Relaxed structures: GaBSb2

Films of GaBSb2 with (11-20) faces were cut to different thicknesses. Each has the bulk's composition, and bare surfaces. Indices refer to the conventional cell of the ordered crystal (R3m). On the cubic axes of the simpler crystal in which B and Ga aren't told apart, (11-20) is of the type {110}. The in-plane lattice was held at the bulk's, and all atoms relaxed.

The (11-20) surface of GaBSb2 (R3m), 4.0 Å film, relaxed in PBEsol (VASP):
8
Lattice="7.047 -0.0024 0 -2.2611 6.5374 0 0 0 14.9937" pbc="T T F"
Sb -0.694 5.689 6.021
Sb 3.536 2.223 6.574
B 3.285 0.061 7.132
Ga 5.772 3.462 7.311
Ga 6.902 0.194 7.683
B 2.154 3.329 7.861
Sb 2.405 5.492 8.419
Sb 0.437 2.42 8.973

The (11-20) surface of GaBSb2 (R3m), 6.0 Å film, relaxed in PBEsol (VASP):
12
Lattice="7.047 -0.0024 0 -2.2611 6.5374 0 0 0 16.9874" pbc="T T F"
Sb -0.818 6.023 6.132
Ga -1.168 3.557 6.788
Sb 3.572 2.202 6.96
B 3.039 0.072 7.629
Sb 0.318 2.294 8.494
B 2.303 3.253 8.494
Sb 2.48 5.443 8.494
Ga -2.057 6.15 8.494
B 3.039 0.072 9.358
Sb 3.572 2.202 10.027
Ga -1.168 3.557 10.199
Sb -0.818 6.023 10.855

The (11-20) surface of GaBSb2 (R3m), 8.0 Å film, relaxed in PBEsol (VASP):
16
Lattice="7.047 -0.0024 0 -2.2611 6.5374 0 0 0 18.9811" pbc="T T F"
Sb -0.766 5.897 5.89
Sb 3.324 2.333 6.621
Ga 5.707 3.534 6.916
B 3.279 0.081 7.044
Ga -2.134 6.376 8.167
Sb 2.357 5.561 8.507
Sb 0.294 2.416 8.615
B 2.428 3.211 8.597
Sb -0.837 5.685 10.366
B 1.298 6.48 10.384
Sb 3.487 2.292 10.474
Ga -1.004 3.107 10.814
B 2.149 3.349 11.937
Ga 6.838 0.265 12.065
Sb 2.194 5.602 12.36
Sb 0.365 2.629 13.091
